Crystal record: SnTiN2 (R-3m)

The starting structure is that of TiN (Fm-3m), with half of the Ti replaced by Sn in one ordered arrangement.

Method
Structure relaxed by PBEsol in the program VASP. Relaxed separately: the machine-learned potential SevenNet-l3i5.

Computing times, on virtual CPUs of a shared server
Method | k-points | One run
PBEsol (VASP) | 14×14×14 | 2.9 min on 1 CPU
r2SCAN (VASP) | 14×14×14 | 8.2 min on 1 CPU
SevenNet-l3i5 | n/a | under 1 s on 1 CPU
One run is the wall time to compute the 4-atom cell from scratch, at fixed geometry with those k-points, plus any analysis of its bands, orbitals and charges, which differs between methods.

A machine-learned potential finds that this structure, once disturbed, distorts and gains at least 169 meV per atom. The density of states is a broadened average over interpolated bands, and can be 20% or more from the value at the Fermi level itself. The Fermi velocity is from interpolated bands, which at times puts it 10 to 20% too low.

Structure
data_SnTiN2
_symmetry_space_group_name_H-M 'R-3m'
_symmetry_Int_Tables_number 166
_cell_length_a 3.089
_cell_length_b 3.089
_cell_length_c 17.498
_cell_angle_alpha 90
_cell_angle_beta 90
_cell_angle_gamma 120
loop_
_atom_site_label
_atom_site_fract_x
_atom_site_fract_y
_atom_site_fract_z
N1 0 0 0.2298
Ti1 0 0 0.5
Sn1 0 0 0

Properties
Property | PBEsol | SevenNet-l3i5
Formation energy (eV/atom) | −0.601 | −0.456
Volume per atom (Å³) | 12.05 | 12.57
Density of states at E_F (states/eV per atom) | 0.18 | n/a
Highest phonon at Γ (cm⁻¹) | n/a | 509
Mean Fermi velocity (10⁵ m/s) | 2.9 | n/a

It has no band gap in PBEsol, and the states at the Fermi level are mainly N p, Ti d and Sn p. Local-orbital LDA in the program CP2K disagrees on the formation energy, giving −0.772 eV/atom.

Stability
At 0 K, local-orbital LDA in the program CP2K finds it unstable, with imaginary vibration at the zone centre (down to 191i cm⁻¹).